Relaxed structures: YbFe4Ge2

Films of YbFe4Ge2 were cut with (001) or (100) faces. Each has the bulk's composition, and bare surfaces. The in-plane lattice was held at the bulk's, and all atoms relaxed.

YbFe4Ge2 (P42/mnm), spin-polarized, relaxed in PBEsol:
{"group": "P4_2/mnm", "cell": {"a": 7.062, "c": 3.776}, "sites": [["Fe", "8i", 0.0879, 0.3616, 0.5], ["Ge", "4f", 0.2171, 0.7829, 0.5], ["Yb", "2a", 0, 0, 0]]}

The (001) surface of YbFe4Ge2 (P42/mnm), 9.4 Å film, spin-polarized, relaxed in PBEsol:
35
Lattice="7.0625 0 0 0 7.0625 0 0 0 20.5519" pbc="T T F"
Ge 2.05 2.05 6.24
Ge 5.013 5.013 6.24
Yb 0 0 6.373
Fe 4.146 0.986 6.576
Fe 6.076 2.916 6.576
Fe 0.986 4.146 6.576
Fe 2.916 6.076 6.576
Fe 2.517 0.708 8.319
Fe 0.708 2.517 8.319
Yb 3.531 3.531 8.316
Fe 6.354 4.545 8.319
Fe 4.545 6.354 8.319
Ge 5.585 1.477 8.408
Ge 1.477 5.585 8.408
Yb 0 0 10.276
Fe 4.175 0.965 10.276
Ge 2.017 2.017 10.276
Fe 6.098 2.887 10.276
Fe 0.965 4.175 10.276
Ge 5.045 5.045 10.276
Fe 2.887 6.098 10.276
Ge 5.585 1.477 12.144
Ge 1.477 5.585 12.144
Fe 2.517 0.708 12.233
Fe 0.708 2.517 12.233
Yb 3.531 3.531 12.236
Fe 6.354 4.545 12.233
Fe 4.545 6.354 12.233
Fe 4.146 0.986 13.976
Fe 6.076 2.916 13.976
Fe 0.986 4.146 13.976
Fe 2.916 6.076 13.976
Yb 0 0 14.179
Ge 2.05 2.05 14.312
Ge 5.013 5.013 14.312
